Relaxed structures: Hf2Si

The outermost plane of Hf on both faces of a (100) film of Hf2Si was replaced by Ti, Zr or Nb. The film has 18 atoms in its cell. They relaxed, at the in-plane lattice that an earlier step gave it.

A (100) film of Hf2Si, about 10 Å thick, relaxed in PBEsol:
18
Lattice="6.5111 0 0 0 5.1429 0 0 0 21.5521" pbc="T T F"
Hf 1.09 0 6.656
Hf 5.421 2.571 6.656
Si 3.256 1.286 7.52
Si 3.256 3.857 7.52
Hf 5.489 0 8.546
Hf 1.023 2.571 8.546
Hf 2.232 0 9.742
Hf 4.279 2.571 9.742
Si 0 1.286 10.776
Si 0 3.857 10.776
Hf 4.279 0 11.81
Hf 2.232 2.571 11.81
Hf 1.023 0 13.006
Hf 5.489 2.571 13.006
Si 3.256 1.286 14.032
Si 3.256 3.857 14.032
Hf 5.421 0 14.896
Hf 1.09 2.571 14.896

A (100) film of Hf2Si, about 10 Å thick, relaxed in r2SCAN:
18
Lattice="6.5111 0 0 0 5.1429 0 0 0 21.5521" pbc="T T F"
Hf 1.108 0 6.588
Hf 5.403 2.571 6.588
Si 3.256 1.286 7.49
Si 3.256 3.857 7.49
Hf 5.505 0 8.521
Hf 1.006 2.571 8.521
Hf 2.236 0 9.726
Hf 4.275 2.571 9.726
Si 0 1.286 10.776
Si 0 3.857 10.776
Hf 4.275 0 11.826
Hf 2.236 2.571 11.826
Hf 1.006 0 13.031
Hf 5.505 2.571 13.031
Si 3.256 1.286 14.062
Si 3.256 3.857 14.062
Hf 5.403 0 14.964
Hf 1.108 2.571 14.964

A (100) film of Hf2Si, about 10 Å thick, with Ti for the outermost Hf, relaxed in PBEsol:
18
Lattice="6.5111 0 0 0 5.1429 0 0 0 21.2399" pbc="T T F"
Ti 1.134 0 6.692
Ti 5.378 2.571 6.692
Si 3.256 1.286 7.343
Si 3.256 3.857 7.343
Hf 5.501 0 8.387
Hf 1.01 2.571 8.387
Hf 2.228 0 9.588
Hf 4.283 2.571 9.588
Si 0 1.286 10.62
Si 0 3.857 10.62
Hf 4.283 0 11.652
Hf 2.228 2.571 11.652
Hf 1.01 0 12.853
Hf 5.501 2.571 12.853
Si 3.256 1.286 13.897
Si 3.256 3.857 13.897
Ti 5.378 0 14.548
Ti 1.134 2.571 14.548

A (100) film of Hf2Si, about 10 Å thick, with Ti for the outermost Hf, relaxed in r2SCAN:
18
Lattice="6.5111 0 0 0 5.1429 0 0 0 21.2399" pbc="T T F"
Ti 1.143 0 6.624
Ti 5.368 2.571 6.624
Si 3.256 1.286 7.308
Si 3.256 3.857 7.308
Hf 5.513 0 8.364
Hf 0.998 2.571 8.364
Hf 2.234 0 9.574
Hf 4.277 2.571 9.574
Si 0 1.286 10.62
Si 0 3.857 10.62
Hf 4.277 0 11.666
Hf 2.234 2.571 11.666
Hf 0.998 0 12.876
Hf 5.513 2.571 12.876
Si 3.256 1.286 13.932
Si 3.256 3.857 13.932
Ti 5.368 0 14.616
Ti 1.143 2.571 14.616

A (100) film of Hf2Si, about 10 Å thick, with Zr for the outermost Hf, relaxed in PBEsol:
18
Lattice="6.5111 0 0 0 5.1429 0 0 0 21.2399" pbc="T T F"
Zr 1.124 0 6.43
Zr 5.387 2.571 6.43
Si 3.256 1.286 7.396
Si 3.256 3.857 7.396
Hf 5.511 0 8.375
Hf 1 2.571 8.375
Hf 2.229 0 9.591
Hf 4.282 2.571 9.591
Si 0 1.286 10.62
Si 0 3.857 10.62
Hf 4.282 0 11.649
Hf 2.229 2.571 11.649
Hf 1 0 12.865
Hf 5.511 2.571 12.865
Si 3.256 1.286 13.844
Si 3.256 3.857 13.844
Zr 5.387 0 14.81
Zr 1.124 2.571 14.81

A (100) film of Hf2Si, about 10 Å thick, with Zr for the outermost Hf, relaxed in r2SCAN:
18
Lattice="6.5111 0 0 0 5.1429 0 0 0 21.2399" pbc="T T F"
Zr 1.146 0 6.353
Zr 5.365 2.571 6.353
Si 3.256 1.286 7.37
Si 3.256 3.857 7.37
Hf 5.525 0 8.349
Hf 0.986 2.571 8.349
Hf 2.233 0 9.577
Hf 4.278 2.571 9.577
Si 0 1.286 10.62
Si 0 3.857 10.62
Hf 4.278 0 11.663
Hf 2.233 2.571 11.663
Hf 0.986 0 12.891
Hf 5.525 2.571 12.891
Si 3.256 1.286 13.87
Si 3.256 3.857 13.87
Zr 5.365 0 14.886
Zr 1.146 2.571 14.886

A (100) film of Hf2Si, about 10 Å thick, with Nb for the outermost Hf, relaxed in PBEsol:
18
Lattice="6.5111 0 0 0 5.1429 0 0 0 21.2399" pbc="T T F"
Nb 1.08 0 6.737
Nb 5.431 2.571 6.737
Si 3.256 1.286 7.267
Si 3.256 3.857 7.267
Hf 5.458 0 8.394
Hf 1.053 2.571 8.394
Hf 2.229 0 9.558
Hf 4.282 2.571 9.558
Si 0 1.286 10.62
Si 0 3.857 10.62
Hf 4.282 0 11.682
Hf 2.229 2.571 11.682
Hf 1.053 0 12.846
Hf 5.458 2.571 12.846
Si 3.256 1.286 13.973
Si 3.256 3.857 13.973
Nb 5.431 0 14.503
Nb 1.08 2.571 14.503

A (100) film of Hf2Si, about 10 Å thick, with Nb for the outermost Hf, relaxed in r2SCAN:
18
Lattice="6.5111 0 0 0 5.1429 0 0 0 21.2399" pbc="T T F"
Nb 1.087 0 6.614
Nb 5.424 2.571 6.614
Si 3.256 1.286 7.272
Si 3.256 3.857 7.272
Hf 5.481 0 8.365
Hf 1.03 2.571 8.365
Hf 2.236 0 9.555
Hf 4.275 2.571 9.555
Si 0 1.286 10.62
Si 0 3.857 10.62
Hf 4.275 0 11.685
Hf 2.236 2.571 11.685
Hf 1.03 0 12.875
Hf 5.481 2.571 12.875
Si 3.256 1.286 13.968
Si 3.256 3.857 13.968
Nb 5.424 0 14.626
Nb 1.087 2.571 14.626
